Relaxed structures from a DFT study of In2O3 (Ia-3) with La on 3.12% of the In sites (9.5×10²⁰ cm⁻³); periodic array of neutral dopants, site beside 6 O, at the undoped r2SCAN lattice

They can include metastable forms, forms that only their symmetry keeps from distorting, and reference structures, such as a clean host or a free molecule. Many lattices were held, and may come from another functional.

A doped cell (31 In, 1 La and 48 O atoms), relaxed in r2SCAN on the undoped crystal's lattice:
80
Lattice="10.1568 0 0 0 10.1568 0 0 0 10.1568" pbc="T T T"
La 0 0 0
In 5.078 0 0
In 0 5.078 0
In 5.078 5.078 0
In 7.592 7.255 0.024
In 2.593 7.901 0.036
O 3.614 1.324 0.973
O 6.476 3.749 0.972
O 1.419 6.379 0.976
O 8.608 8.748 1.122
O 0.973 3.614 1.324
O 4.149 8.725 1.345
O 6.379 0.976 1.419
O 9.035 1.549 1.409
O 3.737 4.104 1.419
O 8.812 6.007 1.431
O 6.036 6.483 1.354
O 1.409 9.035 1.549
In 5.058 2.534 2.194
In 10.12 7.564 2.255
In 2.194 5.058 2.534
In 7.263 5.066 2.548
In 7.901 0.036 2.593
In 2.902 10.133 2.565
In 10.133 2.565 2.902
In 5.09 7.609 2.893
O 1.324 0.973 3.614
O 3.738 6.037 3.648
O 4.104 1.419 3.737
O 6.037 3.648 3.738
O 8.803 4.121 3.673
O 0.972 6.476 3.749
O 6.408 9.185 3.681
O 9.18 8.737 3.778
O 8.725 1.345 4.149
O 1.419 3.737 4.104
O 6.508 6.419 4.12
O 3.673 8.803 4.121
In 0 0 5.078
In 5.078 0 5.078
In 2.534 2.194 5.058
In 7.609 2.893 5.09
In 0 5.078 5.078
In 5.078 5.078 5.078
In 2.548 7.263 5.066
In 7.623 7.962 5.099
O 6.483 1.354 6.036
O 3.648 3.738 6.037
O 1.431 8.812 6.007
O 8.738 6.42 6.052
O 0.976 1.419 6.379
O 9.185 3.681 6.408
O 4.12 6.508 6.419
O 6.052 8.738 6.42
O 3.749 0.972 6.476
O 6.419 4.12 6.508
O 1.354 6.036 6.483
O 8.833 9.184 6.543
In 5.066 2.548 7.263
In 0.024 7.592 7.255
In 7.255 0.024 7.592
In 2.893 5.09 7.609
In 7.962 5.099 7.623
In 2.255 10.12 7.564
In 0.036 2.593 7.901
In 5.099 7.623 7.962
O 8.748 1.122 8.608
O 1.345 4.149 8.725
O 6.42 6.052 8.738
O 1.122 8.608 8.748
O 3.778 9.18 8.737
O 6.007 1.431 8.812
O 4.121 3.673 8.803
O 9.184 6.543 8.833
O 1.549 1.409 9.035
O 8.737 3.778 9.18
O 3.681 6.408 9.185
O 6.543 8.833 9.184
In 7.564 2.255 10.12
In 2.565 2.902 10.133

A doped cell (31 In, 1 La and 48 O atoms), relaxed in r2SCAN on the undoped crystal's lattice:
80
Lattice="10.1568 0 0 0 10.1568 0 0 0 10.1568" pbc="T T T"
In 0.009 0.004 0
In 5.09 0.02 0.005
In 7.635 2.186 0.022
In 0.03 5.112 0.03
In 5.02 5.121 0.044
In 2.534 7.984 0.015
In 7.598 7.333 0.057
O 6.498 3.759 0.932
O 3.66 1.352 0.965
O 1.437 6.437 0.996
O 8.743 8.84 0.994
O 9.204 1.417 1.345
O 0.987 3.662 1.346
O 4.122 8.744 1.348
O 6.431 0.978 1.431
O 3.731 4.113 1.434
O 8.812 6.065 1.443
O 6.043 6.515 1.388
O 1.347 9.199 1.43
In 5.08 2.54 2.173
In 0.009 7.625 2.21
In 2.894 0.003 2.54
In 7.972 0.002 2.541
In 2.193 5.08 2.542
In 7.273 5.081 2.54
In 0.008 2.536 2.872
In 5.078 7.622 2.907
O 8.811 4.095 3.638
O 3.73 6.049 3.649
O 1.346 0.963 3.651
O 4.121 1.419 3.732
O 6.044 3.648 3.692
O 0.985 6.499 3.737
O 9.203 8.743 3.737
O 6.43 9.184 3.65
O 8.744 1.322 4.088
O 1.434 3.724 4.087
O 6.497 6.403 4.148
O 3.657 8.81 4.116
In 7.597 2.829 5.023
In 5.02 5.041 5.038
In 0.009 0 5.081
In 2.534 2.177 5.065
In 0.028 5.049 5.054
In 2.538 7.267 5.086
In 7.634 7.973 5.06
In 5.088 10.142 5.075
O 6.508 1.305 6.037
O 3.589 3.725 6.048
O 8.843 6.484 5.953
O 1.443 8.815 6.047
O 9.238 3.512 6.32
O 0.999 1.394 6.424
O 6.299 4.01 6.402
O 4.111 6.491 6.421
O 6.058 8.712 6.426
O 3.745 0.946 6.49
O 1.335 6.037 6.509
O 8.824 9.199 6.503
In 5.03 2.504 7.269
In 0.032 7.648 7.278
In 2.208 0.002 7.619
In 7.283 0.003 7.618
In 2.876 5.08 7.619
La 7.918 5.077 7.622
In 0.034 2.513 7.962
In 5.03 7.658 7.968
O 8.825 0.962 8.734
O 1.337 4.123 8.731
O 3.746 9.215 8.747
O 6.06 1.45 8.811
O 4.112 3.67 8.817
O 6.299 6.153 8.835
O 0.999 8.767 8.814
O 9.239 6.648 8.92
O 1.444 1.346 9.193
O 3.589 6.436 9.19
O 6.509 8.858 9.199
O 8.848 3.675 9.289
In 2.54 2.894 10.153
